Computed properties of RuFeCl6 (R3)

The starting structure is that of FeCl3 (R-3), with 1/2 of the Fe replaced by Ru in one ordered arrangement.

Method
rev-vdW-DF2: plane-wave DFT (VASP), gave the structure
LDA: plane-wave DFT (Quantum ESPRESSO), at the rev-vdW-DF2 geometry

Computing times, on virtual CPUs of a shared server
Method | k-points | One run
rev-vdW-DF2 (VASP) | 5×5×5 | not given
LDA (Quantum ESPRESSO) | 5×5×5 | 6.6 min on 2 CPUs
One run is the wall time to compute the 8-atom cell from scratch, at fixed geometry with those k-points, plus any analysis of its bands, orbitals and charges, which differs between methods.

rev-vdW-DF2 often misses the gap of magnetic compounds like this one. The spins were started parallel, and another order may lie lower.

Structure
The crystal is trigonal (R3). Its primitive cell in extended XYZ format, in Å:
8
Lattice="2.9955 1.7295 5.5883 -2.9955 1.7295 5.5883 0 -3.4589 5.5883" pbc="T T T"
Cl 1.072 1.668 9.837
Cl -1.98 0.094 9.837
Cl -0.901 1.704 6.929
Cl 1.926 -0.072 6.929
Cl -1.025 -1.632 6.929
Cl 0.909 -1.762 9.837
Fe 0 0 11.174
Ru 0 0 5.588

Fe has 6 Cl at 2.39 Å; Ru has 6 Cl at 2.35 Å.

Properties
Method | Formation energy (eV/atom) | Spin moment per atom (μB) | Volume per atom (Å³)
rev-vdW-DF2 | −0.774 | 0.50 | 21.71
LDA | n/a | 0.75 | n/a

It has no band gap in rev-vdW-DF2.